Tetragonal RuNiAgAl2 from first principles

The starting structure is that of Ru2Al3 (I4/mmm), with 1/3 of the Al replaced by Ag and 1/2 of the Ru replaced by Ni in one ordered arrangement.

PBEsol: plane-wave DFT (VASP), gave the structure
PET-OMat-S: machine-learned potential, relaxed for itself

Computing times, on virtual CPUs of a shared server
Method | k-points | One run
PBEsol (VASP) | 11×11×11 | 1.7 min on 1 CPU
PET-OMat-S | n/a | under 1 s on 1 CPU
One run is the wall time to compute the 5-atom cell from scratch, at fixed geometry with those k-points, plus any analysis of its bands, orbitals and charges, which differs between methods.

The density of states is a broadened average over interpolated bands, and can be 20% or more from the value at the Fermi level itself. The properties listed below are for a state with no moment on Ni.

The crystal is tetragonal (I4mm). Its primitive cell in extended XYZ format, in Å:
5
Lattice="-2.9778 0 0 0 2.9778 0 1.4889 -1.4889 -7.5702" pbc="T T T"
Al -1.489 1.489 -7.554
Al 0 0 -2.854
Ni 0 0 -6.253
Ru -1.489 1.489 -1.476
Ag -1.489 1.489 -4.574

Property | Method and value
Formation energy (eV/atom) | PBEsol gives −0.435, PET-OMat-S gives −0.423
Volume per atom (Å³) | PBEsol gives 13.42, PET-OMat-S gives 13.92
Bulk modulus (GPa) | PBEsol gives 166, PET-OMat-S gives 142
Density of states at E_F (states/eV per atom) | PBEsol gives 0.38
Shear modulus (GPa) | PBEsol gives 83, PET-OMat-S gives 69
Debye temperature from elasticity (K) | PBEsol gives 451, PET-OMat-S gives 413
Highest phonon at Γ (cm⁻¹) | PBEsol gives 335, PET-OMat-S gives 335

It has no band gap in PBEsol, and the states at the Fermi level are mainly Ni d and Ru d.

At 0 K, PBEsol finds no imaginary vibration at the zone centre.